Crystal record: WAsO5 (Pnma)

This crystal was built from WPO5 (Pna21) by replacing P by As.

Structure relaxed by PBEsol in the program VASP. Relaxed separately: the machine-learned potential PET-MAD-S 1.6.

Computing times, on virtual CPUs of a shared server
Method | k-points | One run
PBEsol (VASP) | 3×5×6 | 3.6 min on 8 CPUs
PET-MAD-S 1.6 | n/a | under 1 s on 1 CPU
One run is the wall time to compute the 28-atom cell from scratch, at fixed geometry with those k-points, plus any analysis of its bands, orbitals and charges, which differs between methods.

A machine-learned potential finds that this structure, once disturbed, distorts and gains at least 15 meV per atom. The density of states is a broadened average over interpolated bands, and can be 20% or more from the value at the Fermi level itself. The orbitals' densities at the program's own Fermi level add up to more than the PBEsol density of states. Two such values in three are over 10% too low, and some by half.

The crystal is orthorhombic, Pnma (No. 62), with a = 11.398 Å, b = 5.566 Å, c = 6.735 Å. Its sites are O 4b (0, 0, 1/2), 8d (0.1255, 0.017, 0.850), 4c (0.1985, 1/4, 0.496), 4c (0.0931, 3/4, 0.200); As 4c (0.3469, 1/4, 0.465); W 4c (0.0560, 1/4, 0.658).

Formation energy (eV/atom): PBEsol gives −1.626
Volume per atom (Å³): PBEsol gives 15.26, PET-MAD-S 1.6 gives 15.15
Density of states within 0.4 eV of E_F (states/eV per atom): PBEsol gives 0.31

It has no band gap in PBEsol, and the states at the Fermi level are mainly W d. Local-orbital PBE in the program CP2K has no result, as it relaxes the crystal to another structure.

At 0 K, PET-MAD-S 1.6 finds it unstable, with imaginary vibration at the zone centre (down to 62i cm⁻¹).